Relaxed structures from a DFT study of W on Ge's site in GeSi (F-43m)

They can include metastable forms and reference structures, such as a clean host or a free molecule. Learned potentials proposed many of the starting structures, and made any amorphous part.

A periodic cell (Ge26Si27W, charge +2), relaxed in r2SCAN:
54
Lattice="-8.3202 0 8.3202 0 8.3202 8.3202 -8.3202 8.3202 0" pbc="T T T"
Ge -2.693 2.695 0.065
W -7.909 7.84 0.404
Ge -2.842 0.054 2.84
Ge -5.564 2.828 2.757
Ge -0.04 2.82 2.818
Ge -2.809 5.574 2.77
Si -6.953 6.954 4.147
Si -4.166 4.17 4.154
Si -9.704 9.707 4.182
Ge -5.477 0.058 5.472
Ge -2.778 2.793 5.537
Ge -0.051 5.504 5.471
Ge -5.551 5.57 5.515
Ge -8.265 2.698 5.627
Ge -11.075 5.529 5.572
Ge -8.326 8.323 5.556
Ge -2.7 8.317 5.622
Ge -5.55 11.088 5.568
Si -6.922 4.185 6.926
Si -9.695 6.928 6.941
Si -4.186 6.95 6.922
Si -12.453 9.709 6.931
Si -6.937 9.705 6.938
Si -9.707 12.475 6.931
Ge -5.501 2.819 8.275
Ge -8.316 5.542 8.326
Ge -2.846 5.501 8.267
Ge -11.079 8.323 8.309
Ge -5.567 8.311 8.326
Ge -8.333 11.085 8.306
Si -15.335 9.858 9.621
Si -9.715 4.187 9.722
Si -6.936 6.923 9.706
Si -12.49 6.962 9.684
Si -9.704 9.707 9.703
Si -4.197 9.705 9.71
Si -12.482 12.465 9.736
Si -6.968 12.498 9.676
Si -9.917 15.261 9.7
Ge -5.553 5.541 11.088
Ge -13.894 8.335 11.066
Ge -8.316 8.315 11.073
Ge -11.078 11.085 11.091
Ge -8.337 13.889 11.077
Si -6.934 9.709 12.444
Si -9.72 6.952 12.453
Si -12.449 9.743 12.515
Si -9.716 12.432 12.53
Si -15.224 12.465 12.479
Si -12.468 15.192 12.49
Si -15.257 15.266 15.033
Si -12.434 12.433 15.256
Si -9.363 9.431 15.605
Ge -13.893 13.9 16.631

A periodic cell (Ge26Si27W, charge +2, atomic moments summing to 1.6 μB), relaxed in r2SCAN:
54
Lattice="-8.3202 0 8.3202 0 8.3202 8.3202 -8.3202 8.3202 0" pbc="T T T"
Ge -2.792 0.012 2.793
Ge -5.544 2.801 2.778
Ge -0.013 2.784 2.77
Ge -8.319 5.536 2.796
Si -4.159 4.168 4.162
Si -6.934 6.929 4.152
Si -9.718 9.708 4.16
Ge -5.527 0.013 5.531
Ge -2.774 2.797 5.544
Ge -11.091 5.55 5.549
Ge -5.547 5.58 5.546
Ge -8.328 8.343 5.539
Ge -8.312 2.786 5.554
Si -6.928 4.164 6.926
Si -9.71 6.918 6.931
Si -4.152 6.931 6.93
Si -12.476 9.709 6.921
Si -6.937 9.688 6.937
Si -9.705 12.472 6.931
Ge -11.089 2.788 8.333
Ge -5.547 2.788 8.303
Ge -13.847 5.536 8.326
Ge -2.792 5.535 8.308
Ge -8.318 5.569 8.322
Ge -11.101 8.344 8.313
Ge -5.536 8.345 8.328
Ge -8.318 11.115 8.321
W -8.309 16.551 8.331
Si -9.712 4.165 9.714
Si -12.488 6.929 9.708
Si -6.928 6.922 9.711
Si -15.251 9.734 9.703
Si -9.701 9.688 9.704
Si -4.161 9.711 9.721
Si -12.489 12.457 9.701
Si -6.933 12.473 9.712
Si -9.765 15.205 9.758
Ge -5.549 5.55 11.091
Ge -11.094 5.579 11.093
Ge -8.312 8.345 11.105
Ge -13.865 8.359 11.095
Ge -11.091 11.107 11.088
Si -9.708 6.929 12.489
Si -12.479 9.707 12.482
Si -6.922 9.71 12.483
Si -9.706 12.45 12.493
Si -15.258 12.455 12.466
Si -12.481 15.242 12.481
Ge -8.326 5.533 13.845
Ge -11.092 8.361 13.868
Ge -13.874 11.108 13.868
Si -15.202 15.204 15.198
Si -9.7 9.718 15.268
Si -12.471 12.451 15.256

A periodic cell (Ge26Si27W, atomic moments summing to 1.6 μB), relaxed in r2SCAN:
54
Lattice="-8.3202 0 8.3202 0 8.3202 8.3202 -8.3202 8.3202 0" pbc="T T T"
Ge -2.773 2.776 0.016
Ge -5.523 5.526 0.014
Ge -2.787 0.019 2.787
Ge -5.547 2.781 2.776
Ge -0.01 2.779 2.776
Ge -8.311 5.527 2.796
Si -4.16 4.173 4.161
Si -6.931 6.95 4.155
Si -9.705 9.715 4.165
Ge -5.534 0.02 5.534
Ge -8.312 2.778 5.546
Ge -2.773 2.778 5.545
Ge -0.013 5.528 5.524
Ge -5.545 5.562 5.541
Ge -8.321 8.321 5.546
Ge -11.09 5.546 5.552
Ge -5.549 11.096 5.551
Si -6.929 4.176 6.923
Si -9.703 6.938 6.936
Si -4.158 6.95 6.928
Si -12.472 9.714 6.933
Si -6.934 9.711 6.935
Si -9.705 12.479 6.933
Ge -5.543 2.781 8.301
Ge -8.32 5.544 8.321
Ge -2.795 5.527 8.303
Ge -11.092 8.32 8.319
Ge -5.546 8.321 8.321
Ge -8.32 11.093 8.32
W -8.31 16.549 8.33
Si -9.712 4.175 9.715
Si -12.481 6.949 9.712
Si -6.936 6.939 9.705
Si -15.257 9.731 9.698
Si -9.705 9.71 9.707
Si -4.168 9.716 9.708
Si -12.492 12.472 9.707
Si -6.935 12.481 9.707
Si -9.761 15.204 9.753
Ge -5.55 5.546 11.09
Ge -11.098 5.56 11.098
Ge -13.859 8.343 11.1
Ge -8.319 8.321 11.095
Ge -11.09 11.097 11.09
Si -9.712 6.949 12.484
Si -12.477 9.73 12.482
Si -6.935 9.718 12.476
Si -15.251 12.473 12.47
Si -9.709 12.473 12.493
Si -12.48 15.249 12.481
Ge -11.096 8.343 13.865
Si -15.203 15.203 15.203
Si -9.692 9.721 15.272
Si -12.466 12.47 15.255

A periodic cell (Ge26Si27W, charge -2), relaxed in r2SCAN:
54
Lattice="-8.3202 0 8.3202 0 8.3202 8.3202 -8.3202 8.3202 0" pbc="T T T"
Si -6.923 6.925 4.135
Si -9.699 9.705 4.143
Si -4.151 4.155 4.154
Ge -5.541 5.542 5.543
Ge -8.314 8.301 5.529
Ge -11.085 11.075 5.542
Ge -8.298 13.86 5.563
Si -6.92 4.14 6.921
Si -9.701 6.915 6.925
Si -4.133 6.925 6.924
Si -12.483 9.701 6.926
Si -6.92 9.692 6.923
Si -9.698 12.468 6.924
W -8.319 0.045 8.304
Ge -8.311 5.519 8.315
Ge -11.096 8.301 8.312
Ge -5.526 8.301 8.317
Ge -13.854 11.078 8.33
Ge -8.311 11.074 8.314
Ge -11.055 13.864 8.324
Ge -5.561 13.857 8.301
Si -9.628 15.274 9.643
Si -9.705 4.14 9.707
Si -12.49 6.925 9.703
Si -6.922 6.917 9.705
Si -15.253 9.684 9.693
Si -9.702 9.692 9.705
Si -4.138 9.702 9.704
Si -12.47 12.486 9.679
Si -6.924 12.468 9.704
Ge -11.083 5.542 11.084
Ge -13.855 8.336 11.09
Ge -8.31 8.302 11.101
Ge -16.614 11.08 11.09
Ge -11.086 11.098 11.084
Ge -5.539 11.073 11.088
Ge -13.839 13.86 11.101
Ge -8.326 13.856 11.069
Ge -11.051 16.611 11.059
Si -9.702 6.926 12.494
Si -12.476 9.718 12.468
Si -6.923 9.703 12.489
Si -15.261 12.487 12.47
Si -9.687 12.483 12.474
Si -12.472 15.304 12.473
Ge -11.098 8.338 13.849
Ge -11.103 13.859 13.844
Ge -13.861 11.098 13.857
Ge -8.33 11.083 13.856
Ge -13.889 16.609 13.894
Si -9.706 9.695 15.239
Si -12.473 12.482 15.26
Si -15.307 15.271 15.311
Ge -11.091 11.083 16.617

A periodic cell (Ge26Si27W, charge -2, atomic moments summing to 1.3 μB), relaxed in r2SCAN:
54
Lattice="-8.3202 0 8.3202 0 8.3202 8.3202 -8.3202 8.3202 0" pbc="T T T"
Ge -2.77 5.535 2.766
Ge -8.302 11.088 2.802
Si -9.715 9.698 4.149
Si -4.159 4.153 4.163
Si -6.925 6.929 4.154
Ge -8.318 8.312 5.543
Ge -11.099 11.067 5.55
Ge -5.548 5.536 5.559
Ge -8.31 13.877 5.579
Si -6.933 4.128 6.933
Si -9.706 6.922 6.933
Si -4.141 6.925 6.937
Si -12.501 9.696 6.93
Si -6.928 9.703 6.938
Si -9.718 12.477 6.925
W -8.339 0.186 8.299
Ge -8.32 5.517 8.321
Ge -11.099 8.312 8.32
Ge -5.535 8.306 8.326
Ge -13.857 11.077 8.346
Ge -8.316 11.095 8.323
Ge -2.799 11.094 8.295
Ge -11.06 13.875 8.341
Si -9.577 15.297 9.592
Si -9.707 4.128 9.709
Si -12.494 6.93 9.709
Si -6.931 6.919 9.711
Si -9.703 9.704 9.71
Si -4.136 9.696 9.714
Si -12.474 12.492 9.7
Si -6.917 12.483 9.72
Si -15.205 9.69 9.786
Ge -13.834 8.328 11.128
Ge -8.317 8.309 11.104
Ge -11.092 11.096 11.098
Ge -5.538 11.067 11.095
Ge -13.851 13.863 11.112
Ge -8.326 13.886 11.064
Ge -11.043 16.588 11.051
Si -9.709 6.924 12.492
Si -12.476 9.712 12.483
Si -6.923 9.699 12.497
Si -15.261 12.499 12.497
Si -9.699 12.512 12.458
Si -12.48 15.306 12.48
Ge -11.122 8.322 13.836
Ge -8.34 11.105 13.826
Ge -13.862 11.095 13.867
Ge -11.106 13.867 13.85
Ge -13.912 16.587 13.913
Si -9.787 9.746 15.148
Si -12.491 12.504 15.258
Si -15.374 15.293 15.375
Ge -13.894 13.881 16.623

A periodic cell (Ge26Si27W, charge -4), relaxed in r2SCAN:
54
Lattice="-8.3202 0 8.3202 0 8.3202 8.3202 -8.3202 8.3202 0" pbc="T T T"
Ge -2.584 2.565 0.221
Ge -2.833 5.579 2.744
Si -6.959 6.959 4.05
Si -4.175 4.164 4.148
Si -9.717 9.696 4.151
Ge -2.785 2.759 5.539
Ge -5.579 5.578 5.489
Ge -8.316 8.289 5.538
Ge -5.433 10.989 5.621
Ge -8.096 2.554 5.748
Ge -2.392 7.96 5.929
Si -12.489 9.694 6.928
Si -9.713 12.464 6.93
Si -6.841 4.187 6.959
Si -4.177 6.8 6.986
Si -9.682 6.897 6.957
Si -6.92 9.661 6.958
Ge -11.099 8.287 8.328
Ge -8.313 11.068 8.327
Ge -8.28 5.513 8.36
Ge -5.521 8.264 8.353
Ge -13.86 11.06 8.377
Ge -11.067 13.81 8.416
Si -15.621 9.684 9.342
Si -9.691 15.606 9.34
Si -12.589 6.96 9.683
Si -9.679 9.66 9.723
Si -6.972 12.571 9.67
Si -9.684 4.189 9.799
Si -6.876 6.872 9.765
Si -4.191 9.665 9.807
Si -12.412 12.378 9.791
Ge -8.445 13.985 10.947
Ge -13.956 8.469 11.005
Ge -8.286 8.262 11.123
Ge -16.589 11.062 11.099
Ge -5.589 11.135 11.056
Ge -11.085 16.551 11.107
Ge -11.017 10.99 11.208
Ge -13.807 13.776 11.155
Si -9.652 6.796 12.468
Si -6.831 9.662 12.455
Si -15.171 12.376 12.548
Si -12.317 9.527 12.642
Si -9.55 12.368 12.563
Si -12.406 15.154 12.554
Ge -11.018 13.715 13.941
Ge -16.544 13.805 13.898
Ge -13.85 16.547 13.881
Si -10.478 10.409 14.482
Si -15.622 15.606 15.274
Si -12.402 12.374 15.408
W -9.007 8.979 15.953
Ge -14.017 13.987 16.517

A periodic cell (Ge26Si27W, charge -3, atomic moments summing to 0.8 μB), relaxed in r2SCAN:
54
Lattice="-8.3202 0 8.3202 0 8.3202 8.3202 -8.3202 8.3202 0" pbc="T T T"
Ge -2.825 2.815 0.131
Ge -2.805 5.564 2.767
Ge -8.285 11.02 2.756
Si -6.923 6.95 4.075
Si -9.719 9.672 4.144
Si -4.164 4.144 4.158
Ge -8.187 2.809 5.506
Ge -5.554 5.56 5.52
Ge -8.309 8.282 5.534
Ge -11.095 11.058 5.544
Ge -5.445 10.999 5.611
Ge -8.227 13.783 5.582
Ge -2.529 8.063 5.796
Si -9.698 6.905 6.944
Si -12.494 9.674 6.923
Si -9.707 12.444 6.936
Si -6.858 4.159 6.959
Si -4.146 6.809 7.002
Si -6.915 9.653 6.957
Ge -8.304 5.507 8.336
Ge -11.105 8.285 8.335
Ge -8.303 11.058 8.334
Ge -5.52 8.256 8.351
Ge -13.884 11.014 8.364
Ge -11.059 13.787 8.416
Si -9.596 15.479 9.37
Si -15.503 9.567 9.466
Si -12.566 6.952 9.715
Si -9.68 9.657 9.726
Si -6.951 12.53 9.7
Si -9.688 4.163 9.779
Si -6.893 6.864 9.752
Si -4.159 9.669 9.769
Si -12.447 12.361 9.776
Ge -8.394 13.994 10.945
Ge -11.041 16.544 11.048
Ge -8.292 8.258 11.126
Ge -13.9 8.46 11.061
Ge -5.567 11.086 11.075
Ge -13.814 13.781 11.146
Ge -11.029 10.997 11.197
Si -9.622 12.514 12.434
Si -9.64 6.808 12.5
Si -6.871 9.669 12.485
Si -15.186 12.362 12.513
Si -12.446 15.235 12.509
Si -12.31 9.553 12.652
Ge -11.069 13.789 13.889
Ge -13.903 16.543 13.915
Si -10.261 10.323 14.699
Si -12.531 12.524 15.336
Si -15.586 15.479 15.358
W -8.833 8.816 16.125
Ge -14.024 13.991 16.573

A periodic cell (Ge26Si27W, charge -1, atomic moments summing to 2 μB), relaxed in r2SCAN:
54
Lattice="-8.3202 0 8.3202 0 8.3202 8.3202 -8.3202 8.3202 0" pbc="T T T"
Ge -2.767 0.006 2.771
Ge -5.516 8.323 2.806
Ge -8.303 11.079 2.778
Si -4.159 4.163 4.161
Si -6.929 6.936 4.157
Si -9.704 9.715 4.163
Ge -8.318 8.316 5.547
Ge -2.806 8.32 5.513
Ge -5.551 0.006 5.554
Ge -5.55 5.541 5.553
Ge -11.088 11.096 5.553
Si -6.932 4.139 6.931
Si -9.702 6.93 6.938
Si -4.153 6.934 6.932
Si -12.478 9.714 6.936
Si -6.931 9.711 6.935
Si -9.703 12.496 6.933
W -8.341 0.068 8.302
Ge -13.865 5.549 8.317
Ge -8.318 5.524 8.321
Ge -11.094 8.316 8.322
Ge -5.543 8.315 8.321
Ge -13.864 11.079 8.335
Ge -8.319 11.098 8.321
Ge -11.084 13.873 8.33
Si -9.707 4.139 9.709
Si -12.483 6.936 9.713
Si -6.934 6.928 9.707
Si -9.705 9.711 9.708
Si -4.159 9.715 9.705
Si -12.479 12.479 9.7
Si -6.933 12.497 9.71
Si -9.68 15.266 9.704
Si -15.209 9.67 9.754
Ge -11.087 5.542 11.091
Ge -8.319 8.315 11.097
Ge -11.095 11.093 11.098
Ge -5.55 11.094 11.091
Ge -13.863 13.858 11.096
Ge -8.327 13.868 11.098
Si -9.707 6.934 12.487
Si -12.48 9.714 12.48
Si -6.936 9.716 12.482
Si -15.257 12.478 12.481
Si -9.705 12.486 12.479
Si -12.479 15.264 12.482
Ge -13.861 11.093 13.866
Ge -8.341 11.094 13.852
Ge -16.625 13.872 13.872
Ge -11.094 13.861 13.867
Si -9.78 9.718 15.177
Si -12.481 12.485 15.258
Si -15.259 15.267 15.281
Ge -11.106 11.093 16.623

A periodic cell (Ge26Si27W, charge +1, atomic moments summing to 1 μB), relaxed in r2SCAN:
54
Lattice="-8.3202 0 8.3202 0 8.3202 8.3202 -8.3202 8.3202 0" pbc="T T T"
Ge -2.765 2.777 0.019
Ge -5.528 5.538 0.024
Ge -2.789 0.013 2.795
Ge -5.543 2.785 2.781
Ge -8.3 5.542 2.786
Ge -8.322 11.084 2.784
Si -4.152 4.158 4.168
Si -6.918 6.93 4.165
Si -9.702 9.697 4.175
Ge -5.526 0.012 5.534
Ge -11.09 11.094 5.55
Ge -8.329 13.834 5.53
Ge -8.309 2.779 5.554
Ge -11.085 5.545 5.554
Ge -5.537 5.556 5.554
Ge -8.315 8.317 5.554
Ge -5.54 11.091 5.56
Si -6.919 4.154 6.936
Si -9.696 6.913 6.944
Si -4.149 6.931 6.935
Si -12.463 9.696 6.937
Si -6.926 9.688 6.941
Si -9.7 12.459 6.939
Ge -8.309 5.54 8.332
Ge -2.793 5.514 8.306
Ge -11.085 8.317 8.326
Ge -5.535 8.321 8.332
Ge -13.857 11.084 8.313
Ge -8.313 11.086 8.326
W -8.294 16.53 8.345
Si -9.701 4.154 9.726
Si -12.471 6.93 9.725
Si -6.925 6.918 9.716
Si -15.246 9.71 9.711
Si -9.697 9.688 9.714
Si -4.163 9.71 9.716
Si -12.483 12.451 9.711
Si -6.931 12.466 9.71
Si -9.77 15.201 9.753
Ge -11.083 5.556 11.107
Ge -13.845 8.343 11.113
Ge -8.309 8.321 11.107
Ge -11.081 11.091 11.098
Ge -13.864 13.852 11.097
Si -9.702 6.931 12.495
Si -12.459 9.707 12.501
Si -6.928 9.71 12.482
Si -15.247 12.451 12.48
Si -9.7 12.468 12.488
Si -12.478 15.238 12.484
Ge -11.076 8.341 13.886
Si -15.202 15.197 15.198
Si -9.676 9.707 15.288
Si -12.468 12.464 15.262

A periodic cell (Ge26Si27W, charge +1, atomic moments summing to 2.2 μB), relaxed in r2SCAN:
54
Lattice="-8.3202 0 8.3202 0 8.3202 8.3202 -8.3202 8.3202 0" pbc="T T T"
Ge -2.771 2.782 0.015
Ge -5.527 5.533 0.011
Ge -2.792 0.022 2.792
Ge -5.547 2.791 2.778
Ge -0.01 2.781 2.773
Ge -8.315 5.533 2.794
Si -4.159 4.171 4.162
Si -6.932 6.939 4.152
Si -9.708 9.71 4.164
Ge -5.528 0.022 5.529
Ge -8.313 2.78 5.549
Ge -2.773 2.786 5.543
Ge -0.009 5.533 5.526
Ge -5.546 5.573 5.542
Ge -8.322 8.329 5.544
Ge -11.092 5.55 5.551
Ge -5.552 11.104 5.551
Si -6.928 4.169 6.922
Si -9.706 6.927 6.935
Si -4.155 6.941 6.929
Si -12.472 9.712 6.929
Si -6.935 9.699 6.936
Si -9.705 12.475 6.931
Ge -5.546 2.784 8.303
Ge -2.792 5.533 8.305
Ge -8.319 5.551 8.321
Ge -11.096 8.329 8.317
Ge -5.543 8.33 8.324
Ge -8.32 11.102 8.32
W -8.309 16.541 8.33
Si -9.714 4.169 9.717
Si -12.485 6.94 9.71
Si -6.934 6.928 9.707
Si -15.255 9.73 9.699
Si -9.704 9.699 9.706
Si -4.167 9.714 9.713
Si -12.49 12.465 9.703
Si -6.935 12.476 9.709
Si -9.768 15.207 9.76
Ge -5.549 5.549 11.09
Ge -11.096 5.573 11.098
Ge -8.317 8.33 11.098
Ge -13.862 8.352 11.098
Ge -11.089 11.104 11.089
Si -9.71 6.941 12.488
Si -12.478 9.721 12.482
Si -6.931 9.713 12.477
Si -15.254 12.465 12.468
Si -9.707 12.463 12.494
Si -12.48 15.247 12.48
Ge -11.094 8.353 13.868
Si -15.197 15.206 15.195
Si -9.694 9.717 15.271
Si -12.468 12.461 15.257

A periodic cell (Ge63Si64W, charge -1, atomic moments summing to 0.8 μB), relaxed in r2SCAN:
128
Lattice="-11.0936 0 11.0936 0 11.0936 11.0936 -11.0936 11.0936 0" pbc="T T T"
Ge -2.784 0.018 2.778
Ge -5.546 2.776 2.771
Ge -8.322 5.554 2.768
Si -9.707 9.708 4.15
Si -4.159 4.165 4.16
Si -6.934 6.94 4.159
Si -12.478 12.491 4.155
Ge -5.546 0 5.548
Ge -8.323 2.775 5.547
Ge -11.096 5.549 5.545
Ge -5.547 5.55 5.548
Ge -13.865 8.323 5.541
Ge -8.324 8.326 5.545
Ge -11.092 11.095 5.536
Ge -13.864 13.868 5.548
Ge -11.091 16.644 5.55
Si -6.935 4.165 6.935
Si -9.707 6.937 6.932
Si -4.16 6.94 6.936
Si -12.478 9.714 6.928
Si -6.932 9.71 6.932
Si -15.256 12.487 6.934
Si -9.709 12.482 6.929
Si -12.483 15.262 6.935
Ge -8.309 0.018 8.319
Ge -11.098 2.787 8.321
Ge -5.548 2.776 8.325
Ge -13.867 5.55 8.32
Ge -8.324 5.549 8.324
Ge -2.771 5.554 8.327
Ge -16.638 8.321 8.319
Ge -11.095 8.322 8.319
Ge -5.545 8.326 8.325
Ge -13.868 11.094 8.318
Ge -8.319 11.097 8.319
Ge -2.784 11.095 8.319
Ge -11.094 13.87 8.319
Ge -11.091 19.407 8.326
Si -9.701 4.16 9.71
Si -12.478 6.935 9.711
Si -6.933 6.936 9.706
Si -15.257 9.714 9.709
Si -9.706 9.711 9.706
Si -4.153 9.704 9.713
Si -18.029 12.495 9.716
Si -12.481 12.483 9.705
Si -6.931 12.483 9.71
Si -15.257 15.262 9.707
Si -9.707 15.258 9.707
Si -12.484 18.033 9.715
Ge -16.637 5.546 11.09
Ge -11.093 5.541 11.094
Ge -5.55 5.548 11.097
Ge -13.868 8.323 11.094
Ge -8.319 8.323 11.095
Ge -16.647 11.095 11.096
Ge -11.093 11.096 11.095
Ge -5.539 11.095 11.093
Ge -19.415 13.871 11.115
Ge -13.868 13.87 11.093
Ge -8.319 13.87 11.096
Ge -11.093 16.643 11.095
Ge -13.872 19.406 11.117
W -11.092 22.169 11.092
Si -12.486 4.16 12.479
Si -15.254 6.935 12.481
Si -9.709 6.935 12.479
Si -18.034 9.704 12.475
Si -12.481 9.711 12.483
Si -6.931 9.714 12.479
Si -20.814 12.47 12.491
Si -15.256 12.484 12.478
Si -9.706 12.484 12.484
Si -4.158 12.495 12.473
Si -18.026 15.266 12.476
Si -12.481 15.259 12.481
Si -6.931 15.261 12.481
Si -15.267 18.02 12.48
Si -9.703 18.033 12.474
Si -12.489 20.817 12.498
Ge -11.09 2.785 13.869
Ge -13.863 5.549 13.865
Ge -8.32 5.55 13.87
Ge -16.641 8.326 13.863
Ge -11.091 8.323 13.87
Ge -5.549 8.321 13.869
Ge -19.405 11.095 13.869
Ge -13.868 11.097 13.869
Ge -8.319 11.094 13.871
Ge -16.645 13.87 13.864
Ge -11.094 13.871 13.869
Ge -13.871 16.641 13.869
Ge -11.097 19.406 13.864
Si -12.48 6.937 15.256
Si -15.255 9.71 15.256
Si -9.71 9.714 15.262
Si -18.026 12.48 15.252
Si -12.478 12.482 15.258
Si -6.932 12.486 15.256
Si -20.808 15.266 15.255
Si -15.254 15.252 15.256
Si -9.704 15.262 15.253
Si -18.03 18.033 15.257
Si -12.475 18.024 15.253
Si -15.257 20.81 15.253
Ge -13.863 8.326 16.644
Ge -16.641 11.1 16.64
Ge -19.417 13.869 16.633
Ge -13.864 13.868 16.648
Ge -16.64 16.641 16.641
Ge -19.415 19.417 16.648
Ge -11.095 11.096 16.653
Si -12.48 9.709 18.039
Si -15.256 12.479 18.028
Si -9.71 12.491 18.034
Si -18.026 15.252 18.025
Si -12.474 15.265 18.027
Si -20.806 18.025 18.029
Si -15.251 18.032 18.025
Si -18.024 20.811 18.029
Ge -16.636 13.869 19.417
Ge -19.41 16.64 19.412
Si -12.47 12.47 20.79
Si -15.254 15.263 20.806
Si -18.014 18.018 20.801
Si -20.787 20.812 20.787
Ge -13.864 13.871 22.169
Ge -19.405 19.403 22.167

A periodic cell (Ge63Si64W, atomic moments summing to 1.6 μB), relaxed in r2SCAN:
128
Lattice="-11.0936 0 11.0936 0 11.0936 11.0936 -11.0936 11.0936 0" pbc="T T T"
Ge -2.784 2.784 0.005
Ge -5.541 5.542 0.005
Ge -8.307 8.306 0.004
Ge -2.786 0 2.784
Ge -5.545 2.773 2.772
Ge -0.005 2.784 2.783
Ge -8.32 5.546 2.774
Ge -2.773 5.546 2.772
Ge -11.09 8.307 2.786
Ge -5.547 8.321 2.774
Ge -8.308 11.083 2.785
Si -4.16 4.161 4.159
Si -6.934 6.934 4.16
Si -9.709 9.705 4.163
Si -12.482 12.479 4.158
Ge -5.547 0.007 5.546
Ge -8.322 2.774 5.549
Ge -2.773 2.773 5.544
Ge -5.547 5.547 5.547
Ge -0.006 5.542 5.542
Ge -13.865 8.319 5.545
Ge -8.32 8.322 5.546
Ge -2.774 8.322 5.547
Ge -11.099 11.092 5.545
Ge -5.546 11.09 5.548
Ge -8.318 13.865 5.549
Ge -11.089 5.541 5.552
Si -6.934 4.161 6.934
Si -9.704 6.934 6.933
Si -4.16 6.934 6.933
Si -12.481 9.705 6.936
Si -6.935 9.707 6.934
Si -15.252 12.484 6.934
Si -9.71 12.477 6.93
Si -12.482 15.251 6.934
Ge -8.308 0 8.308
Ge -11.087 2.784 8.31
Ge -5.549 2.774 8.32
Ge -13.869 5.549 8.319
Ge -8.322 5.546 8.321
Ge -2.774 5.546 8.319
Ge -16.642 8.32 8.323
Ge -11.092 8.32 8.32
Ge -5.547 8.322 8.319
Ge -0.004 8.305 8.306
Ge -13.867 11.096 8.32
Ge -8.319 11.097 8.319
Ge -2.784 11.083 8.309
Ge -11.092 13.867 8.32
Ge -5.549 13.865 8.318
Ge -8.323 16.641 8.322
Si -9.707 4.162 9.709
Si -12.481 6.935 9.706
Si -6.934 6.934 9.703
Si -15.251 9.706 9.706
Si -9.706 9.709 9.704
Si -4.164 9.705 9.709
Si -18.028 12.48 9.704
Si -12.48 12.482 9.707
Si -6.93 12.477 9.71
Si -15.253 15.251 9.704
Si -9.71 15.254 9.71
Si -12.483 18.026 9.705
W -11.092 0.002 11.09
Ge -8.31 2.784 11.09
Ge -5.552 5.542 11.087
Ge -11.093 5.551 11.094
Ge -13.867 8.32 11.095
Ge -8.321 8.32 11.09
Ge -2.787 8.307 11.09
Ge -16.643 11.092 11.089
Ge -11.094 11.094 11.093
Ge -5.546 11.091 11.099
Ge -13.868 13.867 11.095
Ge -8.32 13.867 11.092
Ge -11.094 16.647 11.093
Si -12.479 4.162 12.479
Si -15.253 6.934 12.483
Si -9.705 6.936 12.481
Si -18.023 9.704 12.478
Si -12.482 9.709 12.481
Si -6.938 9.705 12.481
Si -20.778 12.498 12.502
Si -15.256 12.477 12.477
Si -9.708 12.482 12.479
Si -4.159 12.479 12.482
Si -18.022 15.256 12.485
Si -12.477 15.255 12.477
Si -6.934 15.252 12.481
Si -15.263 18.015 12.478
Si -9.705 18.026 12.482
Si -12.5 20.778 12.499
Ge -8.319 5.548 13.868
Ge -11.097 8.32 13.866
Ge -5.545 8.32 13.864
Ge -13.868 11.097 13.868
Ge -8.321 11.097 13.866
Ge -16.639 13.865 13.869
Ge -11.095 13.867 13.867
Ge -13.865 16.642 13.864
Si -9.705 9.704 15.249
Si -12.483 6.934 15.253
Si -15.252 9.707 15.252
Si -18.021 12.479 15.259
Si -12.477 12.478 15.256
Si -6.934 12.484 15.253
Si -20.796 15.256 15.258
Si -15.253 15.257 15.251
Si -9.706 15.252 15.253
Si -18.025 18.029 15.254
Si -12.478 18.015 15.263
Si -15.262 20.798 15.262
Ge -8.322 8.32 16.641
Ge -11.088 11.091 16.64
Ge -13.87 13.866 16.637
Ge -16.641 16.641 16.64
Si -12.477 9.705 18.023
Si -15.257 12.48 18.022
Si -9.705 12.478 18.027
Si -18.028 15.257 18.027
Si -12.486 15.255 18.023
Si -20.802 18.015 18.016
Si -15.256 18.03 18.026
Si -18.018 20.797 18.018
Si -12.503 12.501 20.777
Si -15.258 15.256 20.795
Si -18.017 18.015 20.802
Si -20.78 20.775 20.779
